Relaxed structures: FeIrNi2

A uniaxial stress strained FeIrNi2 along [010]. Positive strain is tensile. The atoms and the rest of the lattice relaxed, so that the only stress is the imposed one.

FeIrNi2 (Pmm2), +0.5% uniaxial strain along [010], spin-polarized, relaxed in PBE (VASP):
{"group": "Pmm2", "cell": {"a": 3.613, "b": 3.698, "c": 7.272}, "sites": [["Fe", "1a", 0, 0, 0.5078], ["Fe", "1a", 0, 0, 0.993], ["Ir", "1c", 0.5, 0, 0.2421], ["Ir", "1d", 0.5, 0.5, 0.5064], ["Ni", "1b", 0, 0.5, 0.2423], ["Ni", "1b", 0, 0.5, 0.7572], ["Ni", "1c", 0.5, 0, 0.757], ["Ni", "1d", 0.5, 0.5, 0.9943]]}

FeIrNi2 (Pmm2), +1% uniaxial strain along [010], spin-polarized, relaxed in PBE (VASP):
{"group": "Pmm2", "cell": {"a": 3.606, "b": 3.716, "c": 7.26}, "sites": [["Fe", "1a", 0, 0, 0.508], ["Fe", "1a", 0, 0, 0.9928], ["Ir", "1c", 0.5, 0, 0.2422], ["Ir", "1d", 0.5, 0.5, 0.5063], ["Ni", "1b", 0, 0.5, 0.2421], ["Ni", "1b", 0, 0.5, 0.7573], ["Ni", "1c", 0.5, 0, 0.7569], ["Ni", "1d", 0.5, 0.5, 0.9944]]}

FeIrNi2 (Pmm2), +1.5% uniaxial strain along [010], spin-polarized, relaxed in PBE (VASP):
{"group": "Pmm2", "cell": {"a": 3.599, "b": 3.735, "c": 7.249}, "sites": [["Fe", "1a", 0, 0, 0.5081], ["Fe", "1a", 0, 0, 0.9927], ["Ir", "1c", 0.5, 0, 0.2424], ["Ir", "1d", 0.5, 0.5, 0.5062], ["Ni", "1b", 0, 0.5, 0.242], ["Ni", "1b", 0, 0.5, 0.7575], ["Ni", "1c", 0.5, 0, 0.7567], ["Ni", "1d", 0.5, 0.5, 0.9945]]}

FeIrNi2 (Pmm2), +1.5% uniaxial strain along [010], other dimensions held, spin-polarized, relaxed in PBE (VASP):
{"group": "Pmm2", "cell": {"a": 3.621, "b": 3.735, "c": 7.283}, "sites": [["Fe", "1a", 0, 0, 0.5078], ["Fe", "1a", 0, 0, 0.993], ["Ir", "1c", 0.5, 0, 0.2425], ["Ir", "1d", 0.5, 0.5, 0.506], ["Ni", "1b", 0, 0.5, 0.2423], ["Ni", "1b", 0, 0.5, 0.7571], ["Ni", "1c", 0.5, 0, 0.7566], ["Ni", "1d", 0.5, 0.5, 0.9947]]}
